Relaxed structures: ZnAl2Se4

In ZnAl2Se4, a fraction x of the Se atoms was replaced by S. Every composition used one cell of 7 atoms with 4 of these sites, and the atoms and the lattice relaxed.

ZnAl2Se4 (P-42m), relaxed in LDA+U (VASP):
{"group": "P-42m", "cell": {"a": 5.364, "c": 5.479}, "sites": [["Al", "2f", 0, 0.5, 0.5], ["Se", "4n", 0.2671, 0.2671, 0.2331], ["Zn", "1a", 0, 0, 0]]}

ZnAl2Se3S (Cm), relaxed in PBEsol (our DFT code):
{"group": "Cm", "cell": {"a": 7.595, "b": 7.526, "c": 5.524, "beta": 90.92}, "sites": [["Al", "4b", 0.2504, 0.246, 0.4952], ["S", "2a", 0.2568, 0, 0.2529], ["Se", "2a", 0.2304, 0.5, 0.2304], ["Se", "4b", 0.0037, 0.2708, 0.7613], ["Zn", "2a", 0.0045, 0, 0.0036]]}

ZnAl2Se3S (Cm), relaxed in LDA+U (VASP):
{"group": "Cm", "cell": {"a": 7.528, "b": 7.46, "c": 5.419, "beta": 90.81}, "sites": [["Al", "4b", 0.2502, 0.2461, 0.4951], ["S", "2a", 0.2556, 0, 0.2476], ["Se", "2a", 0.2321, 0.5, 0.2256], ["Se", "4b", 0.0032, 0.2694, 0.7661], ["Zn", "2a", 0.0056, 0, 0.0044]]}

ZnAl2Se2S2 (P2), relaxed in PBEsol (our DFT code):
{"group": "P2", "cell": {"a": 5.297, "b": 5.25, "c": 5.476, "beta": 91.36}, "sites": [["Al", "1b", 0, 0.5062, 0.5], ["Al", "1d", 0.5, 0.9914, 0.5], ["S", "2e", 0.2551, 0.7367, 0.2541], ["Se", "2e", 0.2761, 0.269, 0.7693], ["Zn", "1a", 0, 0.991, 0]]}

ZnAl2Se2S2 (P2), relaxed in LDA+U (VASP):
{"group": "P2", "cell": {"a": 5.251, "b": 5.2, "c": 5.368, "beta": 91.23}, "sites": [["Al", "1b", 0, 0.5065, 0.5], ["Al", "1d", 0.5, 0.9918, 0.5], ["S", "2e", 0.2543, 0.7384, 0.2487], ["Se", "2e", 0.2739, 0.2678, 0.7741], ["Zn", "1a", 0, 0.9892, 0]]}

ZnAl2SeS3 (Cm), relaxed in r2SCAN (our DFT code):
{"group": "Cm", "cell": {"a": 7.378, "b": 7.459, "c": 5.448, "beta": 91.05}, "sites": [["Al", "4b", 0.2506, 0.2464, 0.5046], ["S", "2a", 0.2586, 0, 0.2599], ["S", "4b", 0.0039, 0.2573, 0.749], ["Se", "2a", 0.228, 0.5, 0.236], ["Zn", "2a", 0.0044, 0, 0.9969]]}

ZnAl2SeS3 (Cm), relaxed in PBEsol (our DFT code):
{"group": "Cm", "cell": {"a": 7.332, "b": 7.41, "c": 5.396, "beta": 91.08}, "sites": [["Al", "4b", 0.2508, 0.2467, 0.5045], ["S", "2a", 0.262, 0, 0.2548], ["S", "4b", 0.0042, 0.2604, 0.7546], ["Se", "2a", 0.2236, 0.5, 0.2296], ["Zn", "2a", 0.0043, 0, 0.9974]]}

ZnAl2SeS3 (Cm), relaxed in LDA+U (VASP):
{"group": "Cm", "cell": {"a": 7.265, "b": 7.343, "c": 5.283, "beta": 90.99}, "sites": [["Al", "4b", 0.2507, 0.2467, 0.5046], ["S", "2a", 0.2607, 0, 0.2491], ["S", "4b", 0.0039, 0.2589, 0.7601], ["Se", "2a", 0.2252, 0.5, 0.2249], ["Zn", "2a", 0.0049, 0, 0.9965]]}

ZnAl2S4 (P-42m), relaxed in LDA+U (VASP):
{"group": "P-42m", "cell": {"a": 5.096, "c": 5.206}, "sites": [["Al", "2f", 0, 0.5, 0.5], ["S", "4n", 0.2627, 0.2627, 0.2394], ["Zn", "1a", 0, 0, 0]]}
